Relaxed structures: Ru3Ir

The amount of Fe in Ru3Ir was varied, by putting it in place of one Ir atom in cells of 32 and 16 atoms. In each cell the atoms and the lattice relaxed.

Ru3Ir (P-3m1), relaxed in r2SCAN (VASP):
{"group": "P-3m1", "cell": {"a": 2.715, "c": 17.224}, "sites": [["Ir", "2d", "1/3", "2/3", 0.9342], ["Ru", "2d", "1/3", "2/3", 0.1917], ["Ru", "2d", "1/3", "2/3", 0.4376], ["Ru", "2d", "1/3", "2/3", 0.686]]}

Ru3Ir (P-3m1), relaxed in PBEsol (VASP):
{"group": "P-3m1", "cell": {"a": 2.699, "c": 17.137}, "sites": [["Ir", "2d", "1/3", "2/3", 0.9342], ["Ru", "2d", "1/3", "2/3", 0.1916], ["Ru", "2d", "1/3", "2/3", 0.4376], ["Ru", "2d", "1/3", "2/3", 0.686]]}

Fe substituting for Ir in Ru3Ir (P-3m1), 12.5% Fe, spin-polarized, relaxed in r2SCAN (VASP):
{"group": "P3m1", "cell": {"a": 5.426, "c": 17.179}, "sites": [["Fe", "1a", 0, 0, 0.9355], ["Ir", "1c", "2/3", "1/3", 0.0644], ["Ir", "3d", 0.1667, 0.3334, 0.0643], ["Ir", "3d", 0.501, 0.002, 0.9346], ["Ru", "1a", 0, 0, 0.1905], ["Ru", "1a", 0, 0, 0.4382], ["Ru", "1a", 0, 0, 0.6873], ["Ru", "1c", "2/3", "1/3", 0.3138], ["Ru", "1c", "2/3", "1/3", 0.5632], ["Ru", "1c", "2/3", "1/3", 0.81], ["Ru", "3d", 0.1656, 0.3312, 0.8092], ["Ru", "3d", 0.1663, 0.3326, 0.3137], ["Ru", "3d", 0.1664, 0.3328, 0.5623], ["Ru", "3d", 0.5004, 0.0007, 0.4375], ["Ru", "3d", 0.5006, 0.0011, 0.6863], ["Ru", "3d", 0.5006, 0.0011, 0.1911]]}

Fe substituting for Ir in Ru3Ir (P-3m1), 12.5% Fe, spin-polarized, relaxed in PBEsol (VASP):
{"group": "P3m1", "cell": {"a": 5.39, "c": 17.076}, "sites": [["Fe", "1a", 0, 0, 0.9348], ["Ir", "1c", "2/3", "1/3", 0.0644], ["Ir", "3d", 0.166, 0.332, 0.0636], ["Ir", "3d", 0.5006, 0.0012, 0.9346], ["Ru", "1a", 0, 0, 0.1902], ["Ru", "1a", 0, 0, 0.4381], ["Ru", "1a", 0, 0, 0.6873], ["Ru", "1c", "2/3", "1/3", 0.3135], ["Ru", "1c", "2/3", "1/3", 0.563], ["Ru", "1c", "2/3", "1/3", 0.8098], ["Ru", "3d", 0.0001, 0.5001, 0.1907], ["Ru", "3d", 0.1648, 0.3295, 0.8102], ["Ru", "3d", 0.1664, 0.3329, 0.3137], ["Ru", "3d", 0.1665, 0.3331, 0.5624], ["Ru", "3d", 0.5, 0, 0.6868], ["Ru", "3d", 0.5002, 0.0003, 0.4377]]}

Fe substituting for Ir in Ru3Ir (P-3m1), 25% Fe, spin-polarized, relaxed in r2SCAN (VASP):
16
Lattice="2.7102 0 0 -1.3551 2.3471 0 0 0 34.2889" pbc="T T T"
Ir 1.355 0.782 1.144
Ru 0 1.565 3.32
Ru 1.355 0.782 5.423
Ru 0 1.565 7.553
Ru 1.355 0.782 9.694
Ru 0 1.565 11.824
Ru 1.355 0.782 13.916
Fe 0 1.565 16.057
Ir 1.355 0.782 18.183
Ru 0 1.565 20.375
Ru 1.355 0.782 22.473
Ru 0 1.565 24.602
Ru 1.355 0.782 26.744
Ru 0 1.565 28.874
Ru 1.355 0.782 30.975
Ir 0 1.565 33.153

Fe substituting for Ir in Ru3Ir (P-3m1), 25% Fe, spin-polarized, relaxed in PBEsol (VASP):
16
Lattice="2.6921 0 0 -1.346 2.3314 0 0 0 33.9476" pbc="T T T"
Ir 1.346 0.777 1.141
Ru 0 1.554 3.309
Ru 1.346 0.777 5.406
Ru 0 1.554 7.527
Ru 1.346 0.777 9.65
Ru 0 1.554 11.772
Ru 1.346 0.777 13.888
Fe 0 1.554 15.878
Ir 1.346 0.777 17.914
Ru 0 1.554 20.1
Ru 1.346 0.777 22.194
Ru 0 1.554 24.316
Ru 1.346 0.777 26.441
Ru 0 1.554 28.564
Ru 1.346 0.777 30.657
Ir 0 1.554 32.824
